Crystal record: Lu5Co2In4 (Pbam)

The starting structure is that of Lu5Pd2In4 (Pbam), with Pd replaced by Co.

VASP relaxed the atoms and the lattice in PBE, with PBE PAW potentials (Co, In_d, Lu_3), a 520 eV cutoff, Gaussian smearing of 0.1 eV and 4×2×8 k-points along the computed cell's own vectors. The spins are collinear and spin–orbit coupling is left out, so no moment has an orbital part. An atom's moment is the part within a sphere round it, so the atoms' moments needn't add up to the cell's.

Computing times, on virtual CPUs of a shared Intel Xeon server
Method | k-points | Work | Runs | Total CPU time
PBE (VASP) | 4×2×8 | 1 cell of 22 atoms, relaxed | 5 | 56 h
A total includes any relaxation, mostly from another method's geometry, and further runs for band edges, spin states, other properties or references, whose cells and meshes can differ.

The PBE formation energy is against the pure elements, each relaxed by the same method, and has no fitted corrections. In a test on known compounds, such values lay typically 0.05 eV per atom from measured enthalpies, and over 0.18 in one case of ten. It doesn't show whether the crystal is stable against other compounds.

Property | Method and value
Net spin moment of the 22-atom cell | PBE gives 0.00 μB
Formation energy | PBE gives −0.427 eV/atom
Volume | PBE gives 22.11 Å³ per atom

In PBE the state given has no atom with a moment of 0.1 μB or more, and no gap or one of under 0.1 eV. Its spins started with sizes of 2.5 μB on Co. The crystal was first relaxed from a start with parallel spins, and two other patterns of signs were then tried at that geometry. Both ended with much the same moments as the first. An order that wasn't tried may lie lower. The relaxation kept the symmetry of the atoms and their starting spins. Any distortions of under 0.02 Å were then averaged out.

The crystal is orthorhombic (Pbam). Its 22-atom cell in JSON:
{"lattice_angstrom": [[7.813, 0.0, 0.0], [0.0, 17.7155, 0.0], [0.0, 0.0, 3.5139]], "species": ["Co", "Co", "Co", "Co", "In", "In", "In", "In", "In", "In", "In", "In", "Lu", "Lu", "Lu", "Lu", "Lu", "Lu", "Lu", "Lu", "Lu", "Lu"], "fractional": [[0.5248, 0.1954, 0.5], [0.4752, 0.8046, 0.5], [0.9752, 0.6954, 0.5], [0.0248, 0.3046, 0.5], [0.7035, 0.9313, 0.5], [0.2965, 0.0687, 0.5], [0.7965, 0.4313, 0.5], [0.2035, 0.5687, 0.5], [0.5665, 0.6519, 0.5], [0.4335, 0.3481, 0.5], [0.9335, 0.1519, 0.5], [0.0665, 0.8481, 0.5], [0.5, 0.5, 0.0], [0.0, 0.0, 0.0], [0.7519, 0.2778, 0.0], [0.2481, 0.7222, 0.0], [0.7481, 0.7778, 0.0], [0.2519, 0.2222, 0.0], [0.6184, 0.091, 0.0], [0.3816, 0.909, 0.0], [0.8816, 0.591, 0.0], [0.1184, 0.409, 0.0]]}

Spin moments in μB, in the same order of atoms:
PBE: 0.00 0.00 0.00 0.00 0.00 0.00 0.00 0.00 0.00 0.00 0.00 0.00 0.00 0.00 0.00 0.00 0.00 0.00 0.00 0.00 0.00 0.00